Ca4HfGe3O12 (P-1)

Ca4HfGe3O12 was derived from CaGeO3 (Pnma) by replacing 25% of the Ge by Hf in an ordered pattern.

Method
Our DFT code relaxed the cell in r2SCAN, with our DFT code's soft PAW datasets, plane waves to 500 eV, Gaussian smearing of 0.02 eV. That geometry also served for the hybrid HSE06 (VASP). A copy was also relaxed with PBEsol (our DFT code).

Computing times, on virtual CPUs of a shared AMD EPYC server
Method | k-points | One run
r2SCAN (our DFT code) | 4×3×4 | 76 s on 1 CPU
PBEsol (our DFT code) | 4×3×4 | 45 s on 1 CPU
r2SCAN+D3(BJ)-ATM (our DFT code) | 4×3×4 | 61 s on 1 CPU
HISS+SOC (our DFT code) | 2×2×2 | 3.8 min on 2 CPUs
HSE06 (VASP) | 2×2×2 | not given
One run is the wall time to compute the 20-atom cell from scratch, at fixed geometry with those k-points, plus any analysis of its bands, orbitals and charges, which differs between methods.

Properties
Property | Method and value
Band gap (eV) | r2SCAN gives 3.81, HSE06 gives 4.92, PBEsol gives 3.12
Formation energy (eV/atom) | r2SCAN gives −2.766, PBEsol gives −2.626
Volume per atom (Å³) | r2SCAN gives 10.98, PBEsol gives 10.98
Mean static permittivity | r2SCAN gives 21.5, PBEsol gives 22.5
Bulk modulus (GPa) | PBEsol gives 180

In r2SCAN the gap is indirect; the valence edge is mainly O p; the conduction edge is mainly Ge s and O p.

Stability
At 0 K, r2SCAN finds no imaginary vibration at the zone centre.

Structure
data_Ca4HfGe3O12
_symmetry_space_group_name_H-M 'P-1'
_symmetry_Int_Tables_number 2
_cell_length_a 5.347
_cell_length_b 5.403
_cell_length_c 7.604
_cell_angle_alpha 89.6
_cell_angle_beta 89.81
_cell_angle_gamma 89.97
loop_
_atom_site_label
_atom_site_fract_x
_atom_site_fract_y
_atom_site_fract_z
O1 0.5768 0.5188 0.2557
O2 0.9304 0.015 0.2642
O3 0.2847 0.218 0.4601
O4 0.2167 0.7171 0.4607
O5 0.2159 0.6917 0.0369
O6 0.3106 0.215 0.0366
Ca1 0.5062 0.042 0.7404
Ca2 0.009 0.465 0.2608
Hf1 0 0 0
Ge1 0.5 0.5 0
Ge2 0.5 0.5 0.5
Ge3 0 0 0.5